Relaxed structures: In2GaP2As

In In2GaP2As, one In atom in 12 (next to 1 As and 3 P) was replaced by Cd, Hg or Pb. All runs used one cell of 36 atoms, in which the atoms and the lattice relaxed.

In2GaP2As (Cm), relaxed in HISS:
{"group": "Cm", "cell": {"a": 13.564, "b": 4.074, "c": 5.8, "beta": 115.17}, "sites": [["As", "2a", 0.3408, 0.5, 0.6052], ["Ga", "2a", 0.0042, 0, 0.0078], ["In", "2a", 0.1601, 0.5, 0.6646], ["In", "2a", 0.3354, 0, 0.3246], ["P", "2a", 0.001, 0.5, 0.2264], ["P", "2a", 0.1585, 0, 0.9214]]}

Cd substituting for In (next to 1 As and 3 P) in In2GaP2As (Cm), 1 in 12, relaxed in r2SCAN:
36
Lattice="-6.8355 -6.1099 0.0344 6.8355 -6.1099 -0.0344 -5.0243 0 10.6215" pbc="T T T"
Ga 0.083 -8.136 0.007
Ga -6.753 -6.121 0.042
Ga 0.065 -4.073 0.001
As -2.344 -8.154 0.415
As 4.491 -6.103 0.381
As -2.357 -4.073 0.421
In -3.115 -10.183 1.885
In -3.136 -6.12 1.862
In -3.136 -2.026 1.862
P 1.178 -8.152 2.075
P -5.658 -6.104 2.109
P 1.169 -4.073 2.087
Cd 0.507 -10.183 3.453
In 0.536 -6.131 3.458
In 0.536 -2.015 3.458
P -1.947 -10.183 4.14
P -1.939 -6.114 4.13
P -1.939 -2.032 4.13
Ga -2.469 -8.164 5.307
Ga -9.304 -6.092 5.342
Ga -2.469 -4.073 5.326
As -4.89 -8.133 5.723
As 1.945 -6.124 5.689
As -4.881 -4.073 5.686
In -5.626 -10.183 7.168
In -5.63 -6.075 7.161
In -5.63 -2.072 7.161
P -1.344 -8.147 7.394
P -8.179 -6.109 7.428
P -1.331 -4.073 7.4
In -1.969 -10.183 8.786
In -1.966 -6.11 8.788
In -1.966 -2.037 8.788
P -4.441 -10.183 9.437
P -4.446 -6.105 9.428
P -4.446 -2.042 9.428

Cd substituting for In (next to 1 As and 3 P) in In2GaP2As (Cm), 1 in 12, relaxed in PBEsol:
36
Lattice="-6.8063 -6.084 0.0352 6.8063 -6.084 -0.0352 -5.0042 0 10.5809" pbc="T T T"
Ga 0.087 -8.101 0.007
Ga -6.719 -6.095 0.042
Ga 0.068 -4.056 0
As -2.335 -8.12 0.414
As 4.471 -6.076 0.379
As -2.349 -4.056 0.421
In -3.104 -10.14 1.882
In -3.126 -6.095 1.859
In -3.126 -2.017 1.859
P 1.17 -8.127 2.076
P -5.636 -6.069 2.112
P 1.165 -4.056 2.082
Cd 0.5 -10.14 3.434
In 0.531 -6.106 3.443
In 0.531 -2.006 3.443
P -1.927 -10.14 4.121
P -1.931 -6.088 4.113
P -1.931 -2.024 4.113
Ga -2.455 -8.13 5.284
Ga -9.261 -6.066 5.319
Ga -2.459 -4.056 5.304
As -4.87 -4.056 5.65
As -4.871 -8.097 5.701
As 1.936 -6.099 5.666
In -5.605 -10.14 7.143
In -5.608 -6.046 7.136
In -5.608 -2.066 7.136
P -1.337 -8.113 7.367
P -8.144 -6.083 7.402
P -1.327 -4.056 7.373
In -1.963 -10.14 8.752
In -1.96 -6.084 8.754
In -1.96 -2.028 8.754
P -4.424 -10.14 9.401
P -4.427 -6.079 9.39
P -4.427 -2.033 9.39

Hg substituting for In (next to 1 As and 3 P) in In2GaP2As (Cm), 1 in 12, relaxed in r2SCAN:
36
Lattice="-6.835 -6.1108 0.0333 6.835 -6.1108 -0.0333 -5.0223 0 10.6162" pbc="T T T"
Ga 0.08 -8.14 0.008
Ga -6.755 -6.119 0.041
Ga 0.066 -4.074 0.002
As -2.345 -8.154 0.416
As 4.49 -6.104 0.383
As -2.356 -4.074 0.419
In -3.113 -10.185 1.88
In -3.132 -6.118 1.859
In -3.132 -2.03 1.859
P 1.18 -8.156 2.076
P -5.655 -6.103 2.109
P 1.17 -4.074 2.088
Hg 0.482 -10.185 3.433
In 0.537 -6.133 3.462
In 0.537 -2.015 3.462
P -1.947 -10.185 4.14
P -1.938 -6.115 4.127
P -1.938 -2.033 4.127
Ga -2.463 -8.162 5.308
Ga -9.298 -6.097 5.341
Ga -2.471 -4.074 5.32
As -4.886 -8.136 5.721
As 1.949 -6.123 5.688
As -4.887 -4.074 5.676
In -5.627 -10.185 7.164
In -5.627 -6.077 7.157
In -5.627 -2.071 7.157
P -1.339 -8.148 7.392
P -8.174 -6.11 7.425
P -1.334 -4.074 7.395
In -1.967 -10.185 8.782
In -1.964 -6.11 8.785
In -1.964 -2.038 8.785
P -4.44 -10.185 9.432
P -4.442 -6.106 9.425
P -4.442 -2.042 9.425

Hg substituting for In (next to 1 As and 3 P) in In2GaP2As (Cm), 1 in 12, relaxed in PBEsol:
36
Lattice="-6.8062 -6.0855 0.034 6.8062 -6.0855 -0.034 -5.0024 0 10.5764" pbc="T T T"
Ga 0.085 -8.105 0.008
Ga -6.721 -6.094 0.042
Ga 0.069 -4.057 0.001
As -2.336 -8.121 0.415
As 4.47 -6.078 0.381
As -2.348 -4.057 0.419
In -3.103 -10.143 1.877
In -3.122 -6.094 1.855
In -3.122 -2.02 1.855
P 1.172 -8.13 2.077
P -5.634 -6.07 2.111
P 1.166 -4.057 2.083
Hg 0.48 -10.143 3.415
In 0.532 -6.107 3.447
In 0.532 -2.007 3.447
P -1.927 -10.143 4.12
P -1.93 -6.089 4.111
P -1.93 -2.025 4.111
Ga -2.449 -8.129 5.285
Ga -9.256 -6.071 5.319
Ga -2.461 -4.057 5.298
As -4.876 -4.057 5.641
As -4.867 -8.101 5.699
As 1.939 -6.098 5.665
In -5.606 -10.143 7.14
In -5.604 -6.049 7.133
In -5.604 -2.065 7.133
P -1.333 -8.115 7.366
P -8.139 -6.085 7.4
P -1.33 -4.057 7.369
In -1.962 -10.143 8.747
In -1.957 -6.085 8.751
In -1.957 -2.029 8.751
P -4.422 -10.143 9.397
P -4.424 -6.08 9.389
P -4.424 -2.034 9.389

Pb substituting for In (next to 1 As and 3 P) in In2GaP2As (Cm), 1 in 12, spin-polarized, relaxed in r2SCAN:
36
Lattice="-6.8795 -6.1668 0.0112 6.8795 -6.1668 -0.0112 -5.0206 0 10.6051" pbc="T T T"
As -2.358 -8.233 0.396
As 4.521 -6.156 0.385
As -2.376 -4.111 0.395
In -3.097 -6.176 1.827
In 3.715 -4.111 1.808
In -3.097 -2.046 1.827
P 1.234 -8.137 2.018
P -5.646 -6.252 2.029
P 1.165 -4.111 2.077
Pb 0.556 -10.278 3.502
In 0.55 -6.156 3.468
In 0.55 -2.066 3.468
P -2.097 -10.278 4.145
P -1.936 -6.168 4.119
P -1.936 -2.054 4.119
Ga -2.496 -8.205 5.323
Ga -9.375 -6.184 5.334
Ga -2.407 -4.111 5.327
As -4.917 -8.207 5.712
As 1.963 -6.183 5.701
As -4.804 -4.111 5.835
In -5.623 -10.278 7.146
In -5.662 -6.176 7.17
In -5.662 -2.047 7.17
P -1.338 -8.225 7.39
P -8.218 -6.164 7.401
P -1.289 -4.111 7.408
In -1.957 -10.278 8.775
In -1.953 -6.166 8.776
In -1.953 -2.057 8.776
P -4.43 -10.278 9.417
P -4.441 -6.163 9.418
P -4.441 -2.059 9.418
Ga -4.955 -8.218 10.582
Ga -11.834 -6.171 10.593
Ga -4.973 -4.111 10.601

Pb substituting for In (next to 1 As and 3 P) in In2GaP2As (Cm), 1 in 12, spin-polarized, relaxed in PBEsol:
36
Lattice="-6.8451 -6.1491 0.0074 6.8451 -6.1491 -0.0074 -4.9897 0 10.5643" pbc="T T T"
As -2.356 -8.206 0.393
As 4.49 -6.142 0.386
As -2.369 -4.099 0.393
In -3.085 -6.156 1.823
In 3.702 -4.099 1.805
In -3.085 -2.043 1.823
P 1.22 -8.117 2.02
P -5.625 -6.231 2.027
P 1.166 -4.099 2.072
Pb 0.559 -10.248 3.49
In 0.548 -6.134 3.458
In 0.548 -2.065 3.458
P -2.068 -10.248 4.125
P -1.926 -6.149 4.101
P -1.926 -2.05 4.101
Ga -2.464 -8.18 5.298
Ga -9.309 -6.168 5.306
Ga -2.388 -4.099 5.299
As -4.883 -8.188 5.686
As 1.962 -6.16 5.678
As -4.785 -4.099 5.811
In -5.593 -10.248 7.119
In -5.629 -6.165 7.144
In -5.629 -2.034 7.144
P -1.325 -8.2 7.367
P -8.17 -6.148 7.374
P -1.283 -4.099 7.38
In -1.941 -10.248 8.74
In -1.942 -6.148 8.74
In -1.942 -2.051 8.74
P -4.405 -10.248 9.379
P -4.415 -6.146 9.383
P -4.415 -2.053 9.383
Ga -4.927 -8.196 10.539
Ga -11.772 -6.151 10.547
Ga -4.94 -4.099 10.558
